Relaxed structures: Mg3Hf3Tl2

One point defect at a time was put into Mg3Hf3Tl2: Mg vacancy (site 2 of 2); Tl vacancy (site 1 of 2); Mg-on-Tl antisite (site 1 of 2). The perfect cell has 32 atoms. Its lattice was held, and the atoms relaxed.

Mg3Hf3Tl2 (Amm2), relaxed in LDA (VASP):
{"group": "Amm2", "cell": {"a": 4.91, "b": 6.319, "c": 10.628}, "sites": [["Hf", "2b", 0.5, 0, 0.139], ["Hf", "4d", 0, 0.2385, 0.0999], ["Mg", "2a", 0, 0, 0.85], ["Mg", "4e", 0.5, 0.2412, 0.4017], ["Tl", "2a", 0, 0, 0.3488], ["Tl", "2b", 0.5, 0, 0.6591]]}

A neutral Mg vacancy (site 2 of 2) in Mg3Hf3Tl2 (Amm2), 32-atom cell, relaxed in LDA (VASP):
{"group": "Cmm2", "cell": {"a": 9.819, "b": 12.638, "c": 10.628}, "sites": [["Hf", "4c", 0.25, 0.25, 0.3581], ["Hf", "4d", 0.2499, 0, 0.8567], ["Hf", "4e", 0, 0.1177, 0.9029], ["Hf", "4e", 0, 0.1302, 0.3885], ["Hf", "4e", 0, 0.3686, 0.4035], ["Hf", "4e", 0, 0.3798, 0.9021], ["Mg", "2b", 0, 0.5, 0.152], ["Mg", "4e", 0, 0.2468, 0.6497], ["Mg", "8f", 0.2308, 0.122, 0.1034], ["Mg", "8f", 0.2497, 0.379, 0.5965], ["Tl", "2a", 0, 0, 0.6486], ["Tl", "2b", 0, 0.5, 0.6538], ["Tl", "4c", 0.25, 0.25, 0.843], ["Tl", "4d", 0.2481, 0.5, 0.3444], ["Tl", "4e", 0, 0.2601, 0.1496]]}

A neutral Tl vacancy (site 1 of 2) in Mg3Hf3Tl2 (Amm2), 32-atom cell, relaxed in LDA (VASP):
{"group": "Cmm2", "cell": {"a": 9.819, "b": 12.638, "c": 10.628}, "sites": [["Hf", "2a", 0, 0, 0.8601], ["Hf", "2b", 0, 0.5, 0.8621], ["Hf", "4e", 0, 0.2367, 0.3622], ["Hf", "8f", 0.2448, 0.3683, 0.3986], ["Hf", "8f", 0.2491, 0.3803, 0.9008], ["Mg", "4c", 0.25, 0.25, 0.6495], ["Mg", "4d", 0.2408, 0, 0.1503], ["Mg", "4e", 0, 0.119, 0.6], ["Mg", "4e", 0, 0.1339, 0.0915], ["Mg", "4e", 0, 0.3793, 0.1184], ["Mg", "4e", 0, 0.3808, 0.5874], ["Tl", "2a", 0, 0, 0.3394], ["Tl", "4c", 0.25, 0.25, 0.1494], ["Tl", "4d", 0.2469, 0.5, 0.6507], ["Tl", "4e", 0, 0.2519, 0.8402]]}

A neutral Mg-on-Tl antisite (site 1 of 2) in Mg3Hf3Tl2 (Amm2), 32-atom cell, relaxed in LDA (VASP):
{"group": "Cmm2", "cell": {"a": 9.819, "b": 12.638, "c": 10.628}, "sites": [["Hf", "2a", 0, 0, 0.8592], ["Hf", "2b", 0, 0.5, 0.8601], ["Hf", "4e", 0, 0.249, 0.3585], ["Hf", "8f", 0.25, 0.119, 0.9007], ["Hf", "8f", 0.25, 0.1317, 0.4008], ["Mg", "2b", 0, 0.5, 0.3444], ["Mg", "4c", 0.25, 0.25, 0.6521], ["Mg", "4d", 0.2482, 0.5, 0.1537], ["Mg", "4e", 0, 0.1206, 0.5974], ["Mg", "4e", 0, 0.1284, 0.0969], ["Mg", "4e", 0, 0.3711, 0.0995], ["Mg", "4e", 0, 0.3786, 0.5945], ["Tl", "2a", 0, 0, 0.3403], ["Tl", "4c", 0.25, 0.25, 0.1507], ["Tl", "4d", 0.249, 0.5, 0.6511], ["Tl", "4e", 0, 0.2504, 0.8407]]}
